Monoclinic ZnV2S6 from first principles

ZnV2S6 was built from MnV2S6 (C2/m) by replacing Mn by Zn.

The geometry is from rev-vdW-DF2 (VASP, 500 eV cutoff) under symmetry constraints.

Computing times, on virtual CPUs of a shared Intel Xeon server
Method | k-points | One run
rev-vdW-DF2 (VASP) | 9×5×9 | not given
r2SCAN+D3(BJ) (GPAW) | 9×5×9 | 12 min on 8 CPUs
MS0 (VASP) | 9×5×9 | not given
HSE06+D3(BJ) (VASP) | 5×3×5 | not given
PBEsol+DMFT (w2dynamics) | 12×12×4 | not given
One run is the wall time to compute the 9-atom cell from scratch, at fixed geometry with those k-points, plus any analysis of its bands, orbitals and charges, which differs between methods. DMFT's k-points and times are for primitive cells, which can have fewer atoms, and one run covers its bands and all the iterations of its loop.

An atom moved by 0.8 Å as the cell relaxed, so its bonds may not be those that it was built with. The cell's proportions changed by 50% as it relaxed. In a related crystal, the density of states at E_F still moved on a denser k-mesh. The formation energy's elemental references include the S8 molecule. The density of states is a broadened average over interpolated bands, and can be 20% or more from the value at the Fermi level itself.

Method | Formation energy (eV/atom) | Volume per atom (Å³) | Density of states at E_F (states/eV per atom)
rev-vdW-DF2 | −0.733 | 17.39 | 0.52

It has no band gap in rev-vdW-DF2, and the states at the Fermi level are mainly V d and S p. Dynamical mean-field theory (PBEsol+DMFT in w2dynamics; U = 4.9 eV and J = 0.64 eV on V d; a static U of 3 eV on S p) describes the paramagnet at 600 K. Such results depend on U and J, and some true Mott insulators stay metals. The paramagnet is a Fermi liquid. It has a mass enhancement of 1.2 and no large unscreened d moment.

The crystal is monoclinic (C2/m). Its primitive cell in extended XYZ format, in Å:
9
Lattice="0 3.2348 0 -2.0382 0 7.8546 6.0931 -1.6174 0.2502" pbc="T T T"
S 2.336 0 1.355
S 1.718 1.617 6.75
S 0.522 0 4.186
S 3.533 1.617 3.919
S -1.448 1.617 6.209
S 5.503 0 1.896
V 2.554 0 5.343
V 1.501 1.617 2.762
Zn 0 0 0